Crystal record: Hf4MnGa (P4/mcc)

Hf4MnGa was built from Hf4FeGa (P4/mcc) by replacing Fe by Mn.

We optimised the atoms and lattice with plane-wave r2SCAN in our DFT code, keeping the symmetry. We then ran the hybrid HISS+SOC (our DFT code) on the result. For comparison we relaxed it with the hybrid HSE06 (our DFT code) and PBEsol (our DFT code).

Computing times, on virtual CPUs of a shared AMD EPYC server
Method | k-points | One run
r2SCAN (our DFT code) | 5×5×6 | 81 s on 1 CPU
r2SCAN (VASP) | 5×5×6 | not given
PBEsol (our DFT code) | 5×5×6 | 75 s on 1 CPU
r2SCAN (our DFT code, second run) | 5×5×6 | 54 s on 1 CPU
HISS+SOC (our DFT code) | 5×5×6 | 6.3 min on 16 CPUs
HSE06 (our DFT code) | 5×5×6 | 70 s on 12 CPUs
PBEsol+DMFT (w2dynamics) | 6×6×6 | not given
One run is the wall time to compute the 12-atom cell from scratch, at fixed geometry with those k-points, plus any analysis of its bands, orbitals and charges, which differs between methods. DMFT's k-points and times are for primitive cells, which can have fewer atoms, and one run covers its bands and all the iterations of its loop.

The properties listed below are for a state with no moment on Mn. The formation energy's elemental references include antiferromagnetic fcc Mn. HSE06 tends to make a metal's bands too wide and its moments too large, so a GGA is often nearer to measurement. HISS+SOC tends to make a metal's bands too wide and its moments too large, so a GGA is often nearer to measurement. HISS is a doubly range-separated hybrid on PBE, with exact exchange only at middle range. The density of states is a broadened average over interpolated bands, and can be 20% or more from the value at the Fermi level itself.

{"space_group": "P4/mcc (No. 124)", "abc_angstrom": [6.456, 6.456, 5.545], "angles": [90, 90, 90], "sites": [["Mn", "2a", 0, 0, 0.25], ["Ga", "2c", 0.5, 0.5, 0.25], ["Hf", "8m", 0.1528, 0.314, 0]]}

Method | Formation energy (eV/atom) | Volume per atom (Å³) | Density of states within 0.4 eV of E_F (states/eV per atom)
r2SCAN | −0.170 | 19.26 | 1.10
HSE06 | 0.071 | 19.76 | 0.71
PBEsol | −0.251 | 18.53 | 1.20
HISS+SOC | n/a | n/a | 0.72

It has no band gap in r2SCAN, and the states at the Fermi level are mainly Hf d and Mn d. It has none in HISS+SOC or HSE06 either. Dynamical mean-field theory (PBEsol+DMFT in w2dynamics; U = 6 eV and J = 0.76 eV on Mn d) describes the paramagnet at 600 K. Such results depend on U and J. The paramagnet is a Fermi liquid. It has a mass enhancement of 1.1 and no large unscreened d moment.

At 0 K, PBEsol finds no imaginary vibration at the zone centre.